Relaxed structures: Sc2O2Se

In Sc2O2Se, every Se atom was replaced by S or Te. Each began in the structure of Sc2O2Se, and the atoms and the lattice relaxed within its symmetry.

Sc2O2S (I4/mmm), unstable to distortion according to a learned potential, relaxed in PBE (Quantum ESPRESSO):
{"group": "I4/mmm", "cell": {"a": 3.569, "c": 11.161}, "sites": [["O", "4d", 0, 0.5, 0.25], ["S", "2a", 0, 0, 0], ["Sc", "4e", 0, 0, 0.343]]}

Sc2O2Te (I4/mmm), unstable to distortion according to a learned potential, relaxed in PBE (Quantum ESPRESSO):
{"group": "I4/mmm", "cell": {"a": 3.726, "c": 11.828}, "sites": [["O", "4d", 0, 0.5, 0.25], ["Sc", "4e", 0, 0, 0.3324], ["Te", "2a", 0, 0, 0]]}

Sc2O2S (I4/mmm), held on the lattice of Sc2O2Se, relaxed in PBE (Quantum ESPRESSO):
{"group": "I4/mmm", "cell": {"a": 3.625, "c": 11.388}, "sites": [["O", "4d", 0, 0.5, 0.25], ["S", "2a", 0, 0, 0], ["Sc", "4e", 0, 0, 0.3404]]}
